Relaxed structures: VFeCoGa

The amount of Ge in VFeCoGa was varied, by putting it in place of one Ga atom in cells of 32 and 16 atoms. In each cell the atoms and the lattice relaxed.

Ge substituting for Ga in VFeCoGa (F-43m), 12.5% Ge, spin-polarized, relaxed in r2SCAN (doubtful):
{"group": "F-43m", "cell": {"a": 11.466}, "sites": [["Co", "16e", 0.1248, 0.1248, 0.3752], ["Co", "16e", 0.1251, 0.1251, 0.8749], ["Fe", "16e", 0.1237, 0.1237, 0.6237], ["Fe", "16e", 0.1267, 0.1267, 0.1267], ["Ga", "4c", 0.25, 0.25, 0.25], ["Ga", "24f", 0, 0, 0.2484], ["Ge", "4d", 0.25, 0.25, 0.75], ["V", "4a", 0, 0, 0], ["V", "4b", 0, 0, 0.5], ["V", "24g", 0.0017, 0.25, 0.75]]}

Ge substituting for Ga in VFeCoGa (F-43m), 12.5% Ge, spin-polarized, relaxed in PBEsol:
{"group": "F-43m", "cell": {"a": 11.331}, "sites": [["Co", "16e", 0.1246, 0.1246, 0.3754], ["Co", "16e", 0.1253, 0.1253, 0.8747], ["Fe", "16e", 0.1252, 0.1252, 0.1252], ["Fe", "16e", 0.1258, 0.1258, 0.6258], ["Ga", "4c", 0.25, 0.25, 0.25], ["Ga", "24f", 0, 0, 0.2499], ["Ge", "4d", 0.25, 0.25, 0.75], ["V", "4a", 0, 0, 0], ["V", "4b", 0, 0, 0.5], ["V", "24g", 0.0007, 0.25, 0.25]]}

Ge substituting for Ga in VFeCoGa (F-43m), 12.5% Ge, spin-polarized, relaxed in r2SCAN+rVV10 (doubtful):
{"group": "F-43m", "cell": {"a": 11.423}, "sites": [["Co", "16e", 0.1249, 0.1249, 0.3751], ["Co", "16e", 0.1251, 0.1251, 0.8749], ["Fe", "16e", 0.1237, 0.1237, 0.6237], ["Fe", "16e", 0.1267, 0.1267, 0.1267], ["Ga", "4c", 0.25, 0.25, 0.25], ["Ga", "24f", 0, 0, 0.2484], ["Ge", "4d", 0.25, 0.25, 0.75], ["V", "4a", 0, 0, 0], ["V", "4b", 0, 0, 0.5], ["V", "24g", 0.0016, 0.25, 0.75]]}

Ge substituting for Ga in VFeCoGa (F-43m), 25% Ge, spin-polarized, relaxed in r2SCAN (doubtful):
{"group": "P-43m", "cell": {"a": 5.713}, "sites": [["Co", "4e", 0.2499, 0.2499, 0.2499], ["Fe", "4e", 0.2518, 0.2518, 0.7482], ["Ga", "3d", 0, 0, 0.5], ["Ge", "1b", 0.5, 0.5, 0.5], ["V", "1a", 0, 0, 0], ["V", "3c", 0, 0.5, 0.5]]}

Ge substituting for Ga in VFeCoGa (F-43m), 25% Ge, spin-polarized, relaxed in PBEsol:
{"group": "P-43m", "cell": {"a": 5.667}, "sites": [["Co", "4e", 0.2494, 0.2494, 0.2494], ["Fe", "4e", 0.2521, 0.2521, 0.7479], ["Ga", "3d", 0, 0, 0.5], ["Ge", "1b", 0.5, 0.5, 0.5], ["V", "1a", 0, 0, 0], ["V", "3c", 0, 0.5, 0.5]]}

Ge substituting for Ga in VFeCoGa (F-43m), 25% Ge, spin-polarized, relaxed in r2SCAN+rVV10:
{"group": "P-43m", "cell": {"a": 5.693}, "sites": [["Co", "4e", 0.2499, 0.2499, 0.2499], ["Fe", "4e", 0.2518, 0.2518, 0.7482], ["Ga", "3d", 0, 0, 0.5], ["Ge", "1b", 0.5, 0.5, 0.5], ["V", "1a", 0, 0, 0], ["V", "3c", 0, 0.5, 0.5]]}
